Relaxed structures: Pb2ZrTiO6

In Pb2ZrTiO6, every Ti atom was replaced by Nb, Ru, Sn or Hf. Each began in the structure of Pb2ZrTiO6, and the atoms and the lattice relaxed within its symmetry.

Pb2ZrTiO6 (P4/mmm), unstable to distortion according to a learned potential, relaxed in PBEsol (Quantum ESPRESSO):
{"group": "P4/mmm", "cell": {"a": 4.052, "c": 8.02}, "sites": [["O", "2e", 0, 0.5, 0.5], ["O", "2f", 0, 0.5, 0], ["O", "2h", 0.5, 0.5, 0.2373], ["Pb", "2g", 0, 0, 0.236], ["Ti", "1c", 0.5, 0.5, 0], ["Zr", "1d", 0.5, 0.5, 0.5]]}

Pb2ZrTiO6 (P4/mmm), unstable to distortion according to a learned potential, relaxed in r2SCAN (VASP):
{"group": "P4/mmm", "cell": {"a": 4.061, "c": 8.046}, "sites": [["O", "2e", 0, 0.5, 0.5], ["O", "2f", 0, 0.5, 0], ["O", "2h", 0.5, 0.5, 0.2372], ["Pb", "2g", 0, 0, 0.2354], ["Ti", "1c", 0.5, 0.5, 0], ["Zr", "1d", 0.5, 0.5, 0.5]]}

Pb2ZrRuO6 (P4/mmm), spin-polarized, unstable to distortion according to a learned potential, relaxed in PBEsol (Quantum ESPRESSO):
{"group": "P4/mmm", "cell": {"a": 4.032, "c": 8.094}, "sites": [["O", "2e", 0, 0.5, 0.5], ["O", "2f", 0, 0.5, 0], ["O", "2h", 0.5, 0.5, 0.2421], ["Pb", "2g", 0, 0, 0.2413], ["Ru", "1c", 0.5, 0.5, 0], ["Zr", "1d", 0.5, 0.5, 0.5]]}

Pb2ZrSnO6 (P4/mmm), unstable to distortion according to a learned potential, relaxed in PBEsol (Quantum ESPRESSO):
{"group": "P4/mmm", "cell": {"a": 4.122, "c": 8.16}, "sites": [["O", "2e", 0, 0.5, 0.5], ["O", "2f", 0, 0.5, 0], ["O", "2h", 0.5, 0.5, 0.2468], ["Pb", "2g", 0, 0, 0.2461], ["Sn", "1c", 0.5, 0.5, 0], ["Zr", "1d", 0.5, 0.5, 0.5]]}

Pb2ZrHfO6 (P4/mmm), unstable to distortion according to a learned potential, relaxed in PBEsol (Quantum ESPRESSO):
{"group": "P4/mmm", "cell": {"a": 4.126, "c": 8.255}, "sites": [["Hf", "1c", 0.5, 0.5, 0], ["O", "2e", 0, 0.5, 0.5], ["O", "2f", 0, 0.5, 0], ["O", "2h", 0.5, 0.5, 0.2487], ["Pb", "2g", 0, 0, 0.249], ["Zr", "1d", 0.5, 0.5, 0.5]]}

Pb2ZrHfO6 (P4/mmm), unstable to distortion according to a learned potential, relaxed in r2SCAN (VASP):
{"group": "P4/mmm", "cell": {"a": 4.131, "c": 8.265}, "sites": [["Hf", "1c", 0.5, 0.5, 0], ["O", "2e", 0, 0.5, 0.5], ["O", "2f", 0, 0.5, 0], ["O", "2h", 0.5, 0.5, 0.2479], ["Pb", "2g", 0, 0, 0.2482], ["Zr", "1d", 0.5, 0.5, 0.5]]}

Pb2ZrHfO6 (P4/mmm), held on the lattice of Pb2ZrTiO6, relaxed in PBEsol (Quantum ESPRESSO):
{"group": "P4/mmm", "cell": {"a": 4.052, "c": 8.02}, "sites": [["Hf", "1c", 0.5, 0.5, 0], ["O", "2e", 0, 0.5, 0.5], ["O", "2f", 0, 0.5, 0], ["O", "2h", 0.5, 0.5, 0.249], ["Pb", "2g", 0, 0, 0.2495], ["Zr", "1d", 0.5, 0.5, 0.5]]}
